Relaxed structures: InGa3Se2S2

Hydrostatic pressure was applied to InGa3Se2S2. The atoms and the lattice relaxed at each pressure.

InGa3Se2S2 (P3m1), at 1 GPa, relaxed in PBE+D3(BJ) (GPAW):
{"group": "P3m1", "cell": {"a": 3.731, "c": 15.632}, "sites": [["Ga", "1a", 0, 0, 0.3355], ["Ga", "1c", "2/3", "1/3", 0.6682], ["Ga", "1c", "2/3", "1/3", 0.8245], ["In", "1a", 0, 0, 0.169], ["S", "1a", 0, 0, 0.6018], ["S", "1c", "2/3", "1/3", 0.0879], ["Se", "1a", 0, 0, 0.9009], ["Se", "1c", "2/3", "1/3", 0.4122]]}

InGa3Se2S2 (P3m1), at 2 GPa, relaxed in PBE+D3(BJ) (GPAW):
{"group": "P3m1", "cell": {"a": 3.709, "c": 15.442}, "sites": [["Ga", "1a", 0, 0, 0.3363], ["Ga", "1c", "2/3", "1/3", 0.6675], ["Ga", "1c", "2/3", "1/3", 0.8251], ["In", "1a", 0, 0, 0.1685], ["S", "1a", 0, 0, 0.6], ["S", "1c", "2/3", "1/3", 0.0859], ["Se", "1a", 0, 0, 0.9026], ["Se", "1c", "2/3", "1/3", 0.4141]]}

InGa3Se2S2 (P3m1), at 3 GPa, relaxed in PBE+D3(BJ) (GPAW):
{"group": "P3m1", "cell": {"a": 3.689, "c": 15.297}, "sites": [["Ga", "1a", 0, 0, 0.3368], ["Ga", "1c", "2/3", "1/3", 0.6671], ["Ga", "1c", "2/3", "1/3", 0.8255], ["In", "1a", 0, 0, 0.1681], ["S", "1a", 0, 0, 0.5985], ["S", "1c", "2/3", "1/3", 0.0844], ["Se", "1a", 0, 0, 0.904], ["Se", "1c", "2/3", "1/3", 0.4156]]}

InGa3Se2S2 (P3m1), at 4 GPa, relaxed in PBE+D3(BJ) (GPAW):
{"group": "P3m1", "cell": {"a": 3.67, "c": 15.179}, "sites": [["Ga", "1a", 0, 0, 0.3372], ["Ga", "1c", "2/3", "1/3", 0.6667], ["Ga", "1c", "2/3", "1/3", 0.8258], ["In", "1a", 0, 0, 0.1679], ["S", "1a", 0, 0, 0.5974], ["S", "1c", "2/3", "1/3", 0.0831], ["Se", "1a", 0, 0, 0.9052], ["Se", "1c", "2/3", "1/3", 0.4168]]}
